Relaxed structures: W2MoS5Te

In W2MoS5Te, every W atom was replaced by V or Re. Each began in the structure of W2MoS5Te, and the atoms and the lattice relaxed within its symmetry.

Re2MoS5Te (P3m1), spin-polarized, unstable to distortion according to a learned potential, relaxed in r2SCAN+D3(BJ) (VASP) (doubtful):
{"group": "P3m1", "cell": {"a": 3.221, "c": 18.851}, "sites": [["Mo", "1a", 0, 0, 0.3296], ["Re", "1b", "1/3", "2/3", 0.0106], ["Re", "1c", "2/3", "1/3", 0.6469], ["S", "1a", 0, 0, 0.0895], ["S", "1a", 0, 0, 0.9307], ["S", "1b", "1/3", "2/3", 0.5706], ["S", "1c", "2/3", "1/3", 0.2481], ["S", "1c", "2/3", "1/3", 0.4112], ["Te", "1b", "1/3", "2/3", 0.7567]]}

V2MoS5Te (P3m1), held on the lattice of W2MoS5Te, spin-polarized, relaxed in rVV10 (our DFT code):
{"group": "P3m1", "cell": {"a": 3.277, "c": 19.11}, "sites": [["Mo", "1a", 0, 0, 0.3309], ["S", "1a", 0, 0, 0.0867], ["S", "1a", 0, 0, 0.9318], ["S", "1b", "1/3", "2/3", 0.5754], ["S", "1c", "2/3", "1/3", 0.2493], ["S", "1c", "2/3", "1/3", 0.4124], ["Te", "1b", "1/3", "2/3", 0.7504], ["V", "1b", "1/3", "2/3", 0.0097], ["V", "1c", "2/3", "1/3", 0.6472]]}

V2MoS5Te (P3m1), held on the lattice of W2MoS5Te, spin-polarized, relaxed in r2SCAN+D3(BJ) (VASP):
{"group": "P3m1", "cell": {"a": 3.228, "c": 19.005}, "sites": [["Mo", "1a", 0, 0, 0.3317], ["S", "1a", 0, 0, 0.0855], ["S", "1a", 0, 0, 0.9313], ["S", "1b", "1/3", "2/3", 0.5758], ["S", "1c", "2/3", "1/3", 0.2508], ["S", "1c", "2/3", "1/3", 0.4125], ["Te", "1b", "1/3", "2/3", 0.7497], ["V", "1b", "1/3", "2/3", 0.0086], ["V", "1c", "2/3", "1/3", 0.648]]}
